Relaxed structures: Cu2GaAlS2Se2

In Cu2GaAlS2Se2, one Cu atom in 10 (site 2 of 2) was replaced by Pd, Ag or Hg. All runs used one cell of 40 atoms, in which the atoms and the lattice relaxed.

Pd substituting for Cu (site 2 of 2) in Cu2GaAlS2Se2 (C2), 1 in 10, spin-polarized, relaxed in r2SCAN:
{"group": "C2", "cell": {"a": 17.226, "b": 10.749, "c": 12.241, "beta": 134.64}, "sites": [["Al", "2a", 0, 0.167, 0], ["Al", "4c", 0.1025, 0.665, 0.4114], ["Al", "4c", 0.1996, 0.1668, 0.799], ["Cu", "2b", 0, 0.395, 0.5], ["Cu", "4c", 0.0995, 0.8955, 0.9011], ["Cu", "4c", 0.1003, 0.1758, 0.3987], ["Cu", "4c", 0.1989, 0.3981, 0.2962], ["Cu", "4c", 0.2015, 0.6749, 0.8051], ["Ga", "2b", 0, 0.9103, 0.5], ["Ga", "4c", 0.1, 0.411, 0.9011], ["Ga", "4c", 0.2018, 0.9079, 0.3036], ["Pd", "2a", 0, 0.7127, 0], ["S", "4c", 0.0466, 0.286, 0.1937], ["S", "4c", 0.0578, 0.7897, 0.2255], ["S", "4c", 0.149, 0.7867, 0.6023], ["S", "4c", 0.1525, 0.2841, 0.6038], ["S", "4c", 0.2456, 0.2862, 0.9922], ["Se", "4c", 0.0492, 0.0379, 0.7027], ["Se", "4c", 0.0506, 0.5364, 0.6968], ["Se", "4c", 0.1493, 0.5407, 0.1017], ["Se", "4c", 0.15, 0.0361, 0.0987], ["Se", "4c", 0.249, 0.5376, 0.4959]]}

Pd substituting for Cu (site 2 of 2) in Cu2GaAlS2Se2 (C2), 1 in 10, spin-polarized, relaxed in PBEsol:
{"group": "C2", "cell": {"a": 17.111, "b": 10.732, "c": 12.147, "beta": 134.75}, "sites": [["Al", "2a", 0, 0.1674, 0], ["Al", "4c", 0.1027, 0.6655, 0.4117], ["Al", "4c", 0.1996, 0.1669, 0.7988], ["Cu", "2b", 0, 0.3953, 0.5], ["Cu", "4c", 0.0998, 0.8953, 0.9017], ["Cu", "4c", 0.1003, 0.1755, 0.3986], ["Cu", "4c", 0.1988, 0.3983, 0.2965], ["Cu", "4c", 0.2013, 0.6748, 0.8049], ["Ga", "2b", 0, 0.9105, 0.5], ["Ga", "4c", 0.1002, 0.4113, 0.9015], ["Ga", "4c", 0.2013, 0.9076, 0.3027], ["Pd", "2a", 0, 0.7082, 0], ["S", "4c", 0.0485, 0.2864, 0.1969], ["S", "4c", 0.0556, 0.7893, 0.2215], ["S", "4c", 0.1503, 0.2843, 0.6002], ["S", "4c", 0.1511, 0.7874, 0.6058], ["S", "4c", 0.2476, 0.2863, 0.9952], ["Se", "4c", 0.0484, 0.0375, 0.7043], ["Se", "4c", 0.0515, 0.5366, 0.6959], ["Se", "4c", 0.1478, 0.5412, 0.1027], ["Se", "4c", 0.151, 0.0365, 0.0977], ["Se", "4c", 0.2499, 0.0375, 0.5048]]}

Ag substituting for Cu (site 2 of 2) in Cu2GaAlS2Se2 (C2), 1 in 10, relaxed in r2SCAN:
{"group": "C2", "cell": {"a": 17.28, "b": 10.81, "c": 12.243, "beta": 134.75}, "sites": [["Ag", "2a", 0, 0.68, 0], ["Al", "2a", 0, 0.1677, 0], ["Al", "4c", 0.0998, 0.6692, 0.4039], ["Al", "4c", 0.1979, 0.1674, 0.7966], ["Cu", "2b", 0, 0.397, 0.5], ["Cu", "4c", 0.1023, 0.1773, 0.4016], ["Cu", "4c", 0.1034, 0.9013, 0.9011], ["Cu", "4c", 0.2006, 0.6754, 0.8036], ["Cu", "4c", 0.2016, 0.3924, 0.3046], ["Ga", "2b", 0, 0.9106, 0.5], ["Ga", "4c", 0.1007, 0.4079, 0.8992], ["Ga", "4c", 0.2021, 0.9128, 0.3042], ["S", "4c", 0.0463, 0.2857, 0.1941], ["S", "4c", 0.0562, 0.7979, 0.2216], ["S", "4c", 0.1467, 0.7851, 0.5986], ["S", "4c", 0.1535, 0.2874, 0.6049], ["S", "4c", 0.2468, 0.2851, 0.9922], ["Se", "4c", 0.0474, 0.0408, 0.6996], ["Se", "4c", 0.0504, 0.5378, 0.6978], ["Se", "4c", 0.1501, 0.0383, 0.0983], ["Se", "4c", 0.1592, 0.529, 0.1102], ["Se", "4c", 0.2471, 0.5405, 0.4934]]}

Ag substituting for Cu (site 2 of 2) in Cu2GaAlS2Se2 (C2), 1 in 10, relaxed in PBEsol:
{"group": "C2", "cell": {"a": 17.158, "b": 10.798, "c": 12.152, "beta": 134.86}, "sites": [["Ag", "2a", 0, 0.6791, 0], ["Al", "2a", 0, 0.168, 0], ["Al", "4c", 0.0997, 0.6692, 0.4034], ["Al", "4c", 0.1982, 0.1678, 0.7968], ["Cu", "2b", 0, 0.397, 0.5], ["Cu", "4c", 0.1023, 0.177, 0.4017], ["Cu", "4c", 0.1033, 0.9016, 0.901], ["Cu", "4c", 0.2005, 0.6753, 0.8033], ["Cu", "4c", 0.2018, 0.3921, 0.305], ["Ga", "2b", 0, 0.9107, 0.5], ["Ga", "4c", 0.1007, 0.408, 0.8992], ["Ga", "4c", 0.202, 0.913, 0.304], ["S", "4c", 0.0482, 0.2857, 0.1974], ["S", "4c", 0.054, 0.7978, 0.2176], ["S", "4c", 0.1484, 0.7851, 0.6012], ["S", "4c", 0.1515, 0.2876, 0.6016], ["S", "4c", 0.2489, 0.2852, 0.9956], ["Se", "4c", 0.0467, 0.0408, 0.7007], ["Se", "4c", 0.0514, 0.5377, 0.6968], ["Se", "4c", 0.1511, 0.0385, 0.0972], ["Se", "4c", 0.158, 0.5289, 0.1113], ["Se", "4c", 0.2482, 0.5402, 0.4923]]}

Hg substituting for Cu (site 2 of 2) in Cu2GaAlS2Se2 (C2), 1 in 10, relaxed in r2SCAN:
{"group": "C2", "cell": {"a": 17.333, "b": 10.834, "c": 12.293, "beta": 134.55}, "sites": [["Al", "2b", 0, 0.5334, 0.5], ["Al", "4c", 0.0961, 0.0328, 0.2946], ["Al", "4c", 0.1891, 0.5305, 0.0886], ["Cu", "2a", 0, 0.8037, 0], ["Cu", "4c", 0.1032, 0.308, 0.8044], ["Cu", "4c", 0.1066, 0.5262, 0.308], ["Cu", "4c", 0.2011, 0.0237, 0.0983], ["Cu", "4c", 0.2043, 0.7947, 0.5983], ["Ga", "2a", 0, 0.2897, 0], ["Ga", "4c", 0.1043, 0.786, 0.8078], ["Ga", "4c", 0.2034, 0.2958, 0.6031], ["Hg", "2b", 0, 0.007, 0.5], ["S", "4c", 0.0427, 0.4157, 0.8946], ["S", "4c", 0.0503, 0.9134, 0.8964], ["S", "4c", 0.1476, 0.4169, 0.6942], ["S", "4c", 0.1816, 0.8925, 0.7406], ["S", "4c", 0.2424, 0.9172, 0.4897], ["Se", "4c", 0.0505, 0.1768, 0.3901], ["Se", "4c", 0.0505, 0.6633, 0.4004], ["Se", "4c", 0.1473, 0.6641, 0.1979], ["Se", "4c", 0.1503, 0.1579, 0.198], ["Se", "4c", 0.2459, 0.1586, 0.9907]]}

Hg substituting for Cu (site 2 of 2) in Cu2GaAlS2Se2 (C2), 1 in 10, relaxed in PBEsol:
{"group": "C2", "cell": {"a": 17.235, "b": 10.848, "c": 12.203, "beta": 134.8}, "sites": [["Al", "2b", 0, 0.5328, 0.5], ["Al", "4c", 0.0964, 0.0313, 0.2937], ["Al", "4c", 0.1915, 0.5303, 0.0917], ["Cu", "2a", 0, 0.8025, 0], ["Cu", "4c", 0.1048, 0.3082, 0.8066], ["Cu", "4c", 0.1052, 0.5253, 0.3058], ["Cu", "4c", 0.2009, 0.0239, 0.0983], ["Cu", "4c", 0.2039, 0.7951, 0.5988], ["Ga", "2a", 0, 0.2898, 0], ["Ga", "4c", 0.1023, 0.785, 0.8064], ["Ga", "4c", 0.204, 0.2965, 0.6039], ["Hg", "2b", 0, 0.0191, 0.5], ["S", "4c", 0.044, 0.4148, 0.8943], ["S", "4c", 0.0514, 0.9122, 0.9008], ["S", "4c", 0.1487, 0.4164, 0.6981], ["S", "4c", 0.1728, 0.8955, 0.7282], ["S", "4c", 0.244, 0.9167, 0.494], ["Se", "4c", 0.0483, 0.1768, 0.3867], ["Se", "4c", 0.0539, 0.6613, 0.4026], ["Se", "4c", 0.1453, 0.663, 0.1968], ["Se", "4c", 0.1528, 0.1582, 0.1994], ["Se", "4c", 0.2441, 0.1584, 0.9905]]}
